Relaxed structures: AlBN2

In AlBN2, every Al atom was replaced by Sc or In. Each began in the structure of AlBN2, and the atoms and the lattice relaxed within its symmetry.

AlBN2 (Pmm2), unstable to distortion according to a learned potential, relaxed in rev-vdW-DF2 (VASP):
{"group": "Pmm2", "cell": {"a": 5.595, "b": 5.72, "c": 4.931}, "sites": [["Al", "1a", 0, 0, 0.1605], ["Al", "1d", 0.5, 0.5, 0.8534], ["Al", "2g", 0, 0.2612, 0.6556], ["B", "1b", 0, 0.5, 0.1651], ["B", "1c", 0.5, 0, 0.8208], ["B", "2h", 0.5, 0.2475, 0.3463], ["N", "1a", 0, 0, 0.8132], ["N", "1b", 0, 0.5, 0.8733], ["N", "1c", 0.5, 0, 0.1606], ["N", "1d", 0.5, 0.5, 0.2279], ["N", "2g", 0, 0.2823, 0.3057], ["N", "2h", 0.5, 0.2218, 0.655]]}

ScBN2 (Pmm2), held on the lattice of AlBN2, relaxed in rev-vdW-DF2 (VASP):
{"group": "Pmm2", "cell": {"a": 5.595, "b": 5.72, "c": 4.931}, "sites": [["B", "1b", 0, 0.5, 0.1753], ["B", "1c", 0.5, 0, 0.8302], ["B", "2h", 0.5, 0.2472, 0.3671], ["N", "1a", 0, 0, 0.7541], ["N", "1b", 0, 0.5, 0.9056], ["N", "1c", 0.5, 0, 0.16], ["N", "1d", 0.5, 0.5, 0.2843], ["N", "2g", 0, 0.285, 0.2777], ["N", "2h", 0.5, 0.2083, 0.6607], ["Sc", "1a", 0, 0, 0.1236], ["Sc", "1d", 0.5, 0.5, 0.8825], ["Sc", "2g", 0, 0.2822, 0.6367]]}
